Y4NiSn8 (Pmm2)

The starting structure is Materials Project mp-1216215.

VASP relaxed the atoms and the lattice in PBE, with PBE PAW potentials (Ni_pv, Y_sv, Sn_d), a 520 eV cutoff, Gaussian smearing of 0.1 eV and 6×6×2 k-points along the computed cell's own vectors. The spins are collinear and spin–orbit coupling is left out, so no moment has an orbital part. An atom's moment is the part within a sphere round it, so the atoms' moments needn't add up to the cell's.

Computing times, on virtual CPUs of a shared Intel Xeon server
Method | k-points | Work | Runs | Total CPU time
PBE (VASP) | 6×6×2 | 1 cell of 13 atoms, relaxed | 7 | 35 h
A total includes any relaxation, mostly from another method's geometry, and further runs for band edges, spin states, other properties or references, whose cells and meshes can differ.

The PBE formation energy is against the pure elements, each relaxed by the same method, and has no fitted corrections. In a test on known compounds, such values lay typically 0.05 eV per atom from measured enthalpies, and over 0.18 in one case of ten. It doesn't show whether the crystal is stable against other compounds.

The crystal is orthorhombic (Pmm2). Its 13-atom cell in extended XYZ format, in Å:
13
Lattice="4.4278 0 0 0 4.3913 0 0 0 16.8753" pbc="T T T"
Ni 0 0 11.631
Y 0 0 15.245
Y 2.214 0 6.678
Y 2.214 2.196 10.201
Y 0 2.196 1.696
Sn 0 0 9.162
Sn 2.214 0 1.125
Sn 2.214 2.196 15.934
Sn 0 2.196 7.185
Sn 2.214 0 12.873
Sn 0 0 4.202
Sn 0 2.196 12.904
Sn 2.214 2.196 4.144

Spin moments in μB, in the same order of atoms:
PBE: 0.00 0.00 0.00 0.00 0.00 0.00 0.00 0.00 0.00 0.00 0.00 0.00 0.00

Net spin moment of the 13-atom cell: PBE gives 0.00 μB
Formation energy: PBE gives −0.584 eV/atom
Volume: PBE gives 25.24 Å³ per atom

In PBE the state given has no atom with a moment of 0.1 μB or more, and no gap or one of under 0.1 eV. Its spins started with sizes of 1.5 μB on Ni. The crystal was first relaxed from a start with parallel spins, and two other patterns of signs were then tried at that geometry. Both ended with much the same moments as the first. An order that wasn't tried may lie lower. The relaxation kept the symmetry of the atoms and their starting spins. Any distortions of under 0.02 Å were then averaged out.